Tetragonal LuPd4P2 from first principles

LuPd4P2 was modelled from LuNi4P2 (P42/mnm) by replacing Ni by Pd.

How was it computed?
Structure relaxed by PBEsol in our DFT code. Relaxed separately: the machine-learned potential SevenNet-l3i5.

Computing times, on virtual CPUs of a shared Intel Xeon (Granite Rapids) server
Method | k-points | One run
PBEsol (our DFT code) | 5×5×10 | 3.1 min on 1 CPU
SCAN (VASP) | 5×5×10 | not given
SevenNet-l3i5 | n/a | under 1 s on 1 CPU
One run is the wall time to compute the 14-atom cell from scratch, at fixed geometry with those k-points, plus any analysis of its bands, orbitals and charges, which differs between methods.

The density of states is a broadened average over interpolated bands, and can be 20% or more from the value at the Fermi level itself. The formation energy's elemental references include orthorhombic P.

Where are the atoms?
The crystal is tetragonal (P42/mnm). Its primitive cell in extended XYZ format, in Å:
14
Lattice="0 0 7.7655 -7.7655 0 0 0 -3.5733 0" pbc="T T T"
P -5.636 -1.787 5.636
P -2.129 -1.787 2.129
P -1.754 0 6.012
P -6.012 0 1.754
Pd -4.393 -1.787 1.464
Pd -3.373 -1.787 6.301
Pd -0.51 0 2.419
Pd -7.255 0 5.347
Pd -1.464 -1.787 4.393
Pd -6.301 -1.787 3.373
Pd -2.419 0 0.51
Pd -5.347 0 7.255
Lu -3.883 0 3.883
Lu 0 -1.787 0

What does the calculation predict?
Property | PBEsol | SevenNet-l3i5
Formation energy (eV/atom) | −0.839 | −0.807
Volume per atom (Å³) | 15.39 | 16.22
Bulk modulus (GPa) | 168 | 128
Density of states within 0.4 eV of E_F (states/eV per atom) | 0.49 | n/a
Shear modulus (GPa) | 30 | 23
Debye temperature from elasticity (K) | 232 | 207
Highest phonon at Γ (cm⁻¹) | 369 | 335

It has no band gap in PBEsol.

What is known of its stability?
At 0 K, PBEsol finds no imaginary vibration at the zone centre, though SevenNet-l3i5 finds a vibration that is very soft or unstable.